Triclinic C18H4F4N4Se4 from first principles

C18H4F4N4Se4 was modelled from C18H4F4N4S4 (P-1) by replacing S by Se.

Method
We optimised the atoms and lattice with plane-wave HSE06+D3 in VASP, keeping the symmetry. For comparison we relaxed it with r2SCAN+D3(BJ) (our DFT code).

Computing times, on virtual CPUs of a shared AMD EPYC server
Method | k-points | One run
HSE06+D3 (VASP) | 4×3×1 | not given
r2SCAN+D3(BJ) (our DFT code) | 6×4×2 | 94 s on 2 CPUs
MS1 (VASP) | 6×4×2 | not given
r2SCAN+D4 (our DFT code) | 6×4×2 | 50 s on 2 CPUs
Hartree-Fock (our DFT code) | 3×2×1 | 3.7 min on 1 CPU
One run is the wall time to compute the 34-atom cell from scratch, at fixed geometry with those k-points, plus any analysis of its bands, orbitals and charges, which differs between methods. Semilocal runs correct the energies, forces and stresses of HSE06+D3 (VASP) for a coarse k-mesh, and a single run's time leaves them out.

The formation energy's elemental references include diamond-cubic C. HSE06+D3 (VASP): In tests on layered crystals, this functional mostly had a layer's own lattice within 1%, but put the layers 2 to 3% too far apart. The HSE06+D3 k-mesh is coarse, which can put its gap about 0.05 eV off.

Structure
The crystal is triclinic, P-1 (No. 2), with a = 4.177 Å, b = 6.726 Å, c = 16.370 Å, α = 82.6°, β = 86.1°, γ = 81.3°. Its sites are H 2i (0.180, 0.654, 0.2908), 2i (0.010, 0.941, 0.3854); C 2i (0.916, 0.027, 0.0342), 2i (0.585, 0.243, 0.1533), 2i (0.284, 0.343, 0.2652), 2i (0.141, 0.499, 0.3111), 2i (0.044, 0.549, 0.6195), 2i (0.091, 0.751, 0.5934), 2i (0.048, 0.095, 0.3639), 2i (0.240, 0.139, 0.2919), 2i (0.551, 0.036, 0.1813); N 2i (0.460, 0.390, 0.1945), 2i (0.618, 0.013, 0.7515); F 2i (0.189, 0.405, 0.5747), 2i (0.721, 0.213, 0.4747); Se 2i (0.808, 0.301, 0.0516), 2i (0.236, 0.165, 0.8822).

Properties
Band gap (eV): HSE06+D3 gives 2.14, r2SCAN+D3(BJ) gives 1.38
Formation energy (eV/atom): r2SCAN+D3(BJ) gives −0.093
Volume per atom (Å³): HSE06+D3 gives 13.24, r2SCAN+D3(BJ) gives 12.67

In HSE06+D3 the gap is indirect; the conduction edge is mainly C p and N p. Hartree-Fock typically makes a semiconductor's gap 5.9 eV too wide. Hartree-Fock in our DFT code disagrees on the band gap, giving 7.79 eV. The machine-learned potential SevenNet-0+D3(BJ) has no result, as it relaxes the parent to another structure.

Stability
At 0 K, rVV10 in our DFT code finds almost no stiffness against one strain, though r2SCAN+D4 in our DFT code finds no imaginary vibration at the zone centre.